Relaxed structures: InSbTe3

In InSbTe3, every Te atom was replaced by S or Se. Each began in the structure of InSbTe3, and the atoms and the lattice relaxed within its symmetry.

InSbTe3 (C2/m), relaxed in r2SCAN+D3(BJ) (VASP):
{"group": "C2/m", "cell": {"a": 20.541, "b": 4.248, "c": 7.358, "beta": 97.07}, "sites": [["In", "4i", 0.0954, 0, 0.6998], ["Sb", "4i", 0.0971, 0.5, 0.1965], ["Te", "2a", 0, 0, 0], ["Te", "2d", 0, 0.5, 0.5], ["Te", "4i", 0.1739, 0.5, 0.8887], ["Te", "4i", 0.1775, 0, 0.3959]]}

InSbTe3 (C2/m), relaxed in PBE+D3(BJ) (VASP):
{"group": "C2/m", "cell": {"a": 19.753, "b": 4.261, "c": 7.364, "beta": 97.38}, "sites": [["In", "4i", 0.0987, 0, 0.7001], ["Sb", "4i", 0.0997, 0.5, 0.1974], ["Te", "2a", 0, 0, 0], ["Te", "2d", 0, 0.5, 0.5], ["Te", "4i", 0.1812, 0.5, 0.8921], ["Te", "4i", 0.1851, 0, 0.3962]]}

InSbS3 (C2/m), relaxed in r2SCAN+D3(BJ) (VASP):
{"group": "C2/m", "cell": {"a": 18.301, "b": 3.833, "c": 6.641, "beta": 96.89}, "sites": [["In", "4i", 0.0971, 0, 0.6993], ["S", "2a", 0, 0, 0], ["S", "2d", 0, 0.5, 0.5], ["S", "4i", 0.1691, 0.5, 0.8848], ["S", "4i", 0.1732, 0, 0.396], ["Sb", "4i", 0.0979, 0.5, 0.1976]]}

InSbSe3 (C2/m), relaxed in r2SCAN+D3(BJ) (VASP):
{"group": "C2/m", "cell": {"a": 19.155, "b": 3.979, "c": 6.9, "beta": 96.97}, "sites": [["In", "4i", 0.0966, 0, 0.6997], ["Sb", "4i", 0.0979, 0.5, 0.1975], ["Se", "2a", 0, 0, 0], ["Se", "2d", 0, 0.5, 0.5], ["Se", "4i", 0.1718, 0.5, 0.8869], ["Se", "4i", 0.1759, 0, 0.3971]]}
